Relaxed structures: PbSiGe2

A uniaxial stress strained PbSiGe2 along [1-100]. Positive strain is tensile. The atoms and the rest of the lattice relaxed, so that the only stress is the imposed one.

PbSiGe2 (P3m1), -0.8% uniaxial strain along [1-100], relaxed in PBEsol (VASP):
{"group": "Cm", "cell": {"a": 7.151, "b": 4.176, "c": 13.874, "beta": 90.01}, "sites": [["Ge", "2a", 0.0001, 0, 0.4163], ["Ge", "2a", 0.0002, 0, 0.9127], ["Ge", "2a", 0.3346, 0, 0.8579], ["Ge", "2a", 0.4998, 0.5, 0.0906], ["Pb", "2a", 0.1651, 0.5, 0.3349], ["Pb", "2a", 0.3348, 0, 0.6604], ["Si", "2a", 0.1654, 0.5, 0.1412], ["Si", "2a", 0.4999, 0.5, 0.5859]]}

PbSiGe2 (P3m1), -1.6% uniaxial strain along [1-100], relaxed in PBEsol (VASP):
{"group": "Cm", "cell": {"a": 7.093, "b": 4.189, "c": 13.885, "beta": 90.01}, "sites": [["Ge", "2a", 0.0001, 0, 0.4164], ["Ge", "2a", 0.0006, 0, 0.9128], ["Ge", "2a", 0.3362, 0, 0.8579], ["Ge", "2a", 0.4997, 0.5, 0.0906], ["Pb", "2a", 0.1634, 0.5, 0.3346], ["Pb", "2a", 0.3363, 0, 0.6606], ["Si", "2a", 0.164, 0.5, 0.1412], ["Si", "2a", 0.4998, 0.5, 0.5858]]}

PbSiGe2 (P3m1), -2.4% uniaxial strain along [1-100], relaxed in PBEsol (VASP):
{"group": "Cm", "cell": {"a": 7.035, "b": 4.204, "c": 13.896, "beta": 90.01}, "sites": [["Ge", "2a", 0.0001, 0, 0.5834], ["Ge", "2a", 0.0012, 0, 0.0871], ["Ge", "2a", 0.3382, 0, 0.142], ["Ge", "2a", 0.4995, 0.5, 0.9094], ["Pb", "2a", 0.1616, 0.5, 0.6657], ["Pb", "2a", 0.3377, 0, 0.3391], ["Si", "2a", 0.1624, 0.5, 0.859], ["Si", "2a", 0.4994, 0.5, 0.4143]]}

PbSiGe2 (P3m1), -2.4% uniaxial strain along [1-100], other dimensions held, relaxed in PBEsol (VASP):
{"group": "Cm", "cell": {"a": 7.035, "b": 4.162, "c": 13.859, "beta": 90.0}, "sites": [["Ge", "2a", 0.0009, 0, 0.913], ["Ge", "2a", 0.3368, 0, 0.8579], ["Ge", "2a", 0.4998, 0.5, 0.0905], ["Ge", "2a", 0.4999, 0.5, 0.4166], ["Pb", "2a", 0.1628, 0.5, 0.334], ["Pb", "2a", 0.3365, 0, 0.6613], ["Si", "2a", 0.1638, 0.5, 0.141], ["Si", "2a", 0.4996, 0.5, 0.5857]]}
